Relaxed structures: Cr2TiW2N5

One point defect at a time was put into Cr2TiW2N5: Cr vacancy (site 1 of 2); W vacancy (site 1 of 2). The perfect cell has 40 atoms. Its lattice was held, and the atoms relaxed.

Cr2TiW2N5 (P3m1), relaxed in r2SCAN:
{"group": "P3m1", "cell": {"a": 2.813, "c": 13.542}, "sites": [["Cr", "1a", 0, 0, 0.0989], ["Cr", "1a", 0, 0, 0.6986], ["N", "1c", "2/3", "1/3", 0.0008], ["N", "1c", "2/3", "1/3", 0.1953], ["N", "1c", "2/3", "1/3", 0.3976], ["N", "1c", "2/3", "1/3", 0.6086], ["N", "1c", "2/3", "1/3", 0.7976], ["Ti", "1a", 0, 0, 0.5062], ["W", "1a", 0, 0, 0.2972], ["W", "1a", 0, 0, 0.8991]]}

A neutral Cr vacancy (site 1 of 2) in Cr2TiW2N5 (P3m1), 40-atom cell, spin-polarized, relaxed in r2SCAN (doubtful):
{"group": "P3m1", "cell": {"a": 5.626, "c": 13.542}, "sites": [["Cr", "1c", "2/3", "1/3", 0.3003], ["Cr", "3d", 0.173, 0.3461, 0.3051], ["Cr", "3d", 0.1846, 0.3692, 0.9011], ["N", "1a", 0, 0, 0.0075], ["N", "1a", 0, 0, 0.1994], ["N", "1a", 0, 0, 0.3936], ["N", "1a", 0, 0, 0.6005], ["N", "1a", 0, 0, 0.7953], ["N", "3d", 0.0016, 0.5008, 0.3938], ["N", "3d", 0.0069, 0.5034, 0.7974], ["N", "3d", 0.0073, 0.5037, 0.0051], ["N", "3d", 0.5011, 0.0021, 0.6017], ["N", "3d", 0.5025, 0.005, 0.2001], ["Ti", "1c", "2/3", "1/3", 0.4961], ["Ti", "3d", 0.1652, 0.3304, 0.4947], ["W", "1c", "2/3", "1/3", 0.0951], ["W", "1c", "2/3", "1/3", 0.7059], ["W", "3d", 0.1667, 0.3334, 0.103], ["W", "3d", 0.1672, 0.3345, 0.6997]]}

A neutral Cr vacancy (site 1 of 2) in Cr2TiW2N5 (P3m1), 40-atom cell, spin-polarized, relaxed in PBEsol:
{"group": "P3m1", "cell": {"a": 5.591, "c": 13.491}, "sites": [["Cr", "1c", "2/3", "1/3", 0.2992], ["Cr", "3d", 0.1657, 0.3314, 0.9022], ["Cr", "3d", 0.1669, 0.3337, 0.3009], ["N", "1a", 0, 0, 0.2022], ["N", "1a", 0, 0, 0.391], ["N", "1a", 0, 0, 0.6027], ["N", "1a", 0, 0, 0.8075], ["N", "1a", 0, 0, 0.9961], ["N", "3d", 0.0001, 0.5001, 0.3908], ["N", "3d", 0.0068, 0.5034, 0.001], ["N", "3d", 0.0072, 0.5036, 0.8025], ["N", "3d", 0.5005, 0.0011, 0.6026], ["N", "3d", 0.5008, 0.0016, 0.2022], ["Ti", "1c", "2/3", "1/3", 0.4952], ["Ti", "3d", 0.1666, 0.3332, 0.4947], ["W", "1c", "2/3", "1/3", 0.0938], ["W", "1c", "2/3", "1/3", 0.709], ["W", "3d", 0.168, 0.3359, 0.7029], ["W", "3d", 0.168, 0.3359, 0.101]]}

A neutral W vacancy (site 1 of 2) in Cr2TiW2N5 (P3m1), 40-atom cell, spin-polarized, relaxed in PBEsol (doubtful):
{"group": "P3m1", "cell": {"a": 5.591, "c": 13.491}, "sites": [["Cr", "1c", "2/3", "1/3", 0.3034], ["Cr", "1c", "2/3", "1/3", 0.8865], ["Cr", "3d", 0.1675, 0.3351, 0.3027], ["Cr", "3d", 0.174, 0.348, 0.8995], ["N", "1a", 0, 0, 0.2024], ["N", "1a", 0, 0, 0.3907], ["N", "1a", 0, 0, 0.6032], ["N", "1a", 0, 0, 0.7995], ["N", "1a", 0, 0, 0.9986], ["N", "3d", 0.002, 0.501, 0.0005], ["N", "3d", 0.0057, 0.5028, 0.8061], ["N", "3d", 0.0133, 0.5066, 0.598], ["N", "3d", 0.5002, 0.0003, 0.2035], ["N", "3d", 0.5008, 0.0015, 0.3925], ["Ti", "1c", "2/3", "1/3", 0.5084], ["Ti", "3d", 0.169, 0.338, 0.4966], ["W", "1c", "2/3", "1/3", 0.0996], ["W", "3d", 0.1671, 0.3342, 0.1013], ["W", "3d", 0.1686, 0.3372, 0.701]]}

A neutral W vacancy (site 1 of 2) in Cr2TiW2N5 (P3m1), 40-atom cell, spin-polarized, relaxed in r2SCAN (second run):
{"group": "P3m1", "cell": {"a": 5.625, "c": 13.544}, "sites": [["Cr", "1c", "2/3", "1/3", 0.3146], ["Cr", "1c", "2/3", "1/3", 0.8714], ["Cr", "3d", 0.164, 0.328, 0.3036], ["Cr", "3d", 0.1685, 0.337, 0.9009], ["N", "1a", 0, 0, 0.2], ["N", "1a", 0, 0, 0.3907], ["N", "1a", 0, 0, 0.6036], ["N", "1a", 0, 0, 0.7995], ["N", "1a", 0, 0, 0.9989], ["N", "3d", 0.0012, 0.5006, 0.3953], ["N", "3d", 0.0026, 0.5013, 0.1997], ["N", "3d", 0.0033, 0.5016, 0.001], ["N", "3d", 0.0122, 0.5061, 0.8036], ["N", "3d", 0.0158, 0.5079, 0.5984], ["Ti", "1c", "2/3", "1/3", 0.5146], ["Ti", "3d", 0.1705, 0.341, 0.497], ["W", "1c", "2/3", "1/3", 0.0995], ["W", "3d", 0.1683, 0.3366, 0.1007], ["W", "3d", 0.1686, 0.3373, 0.7013]]}
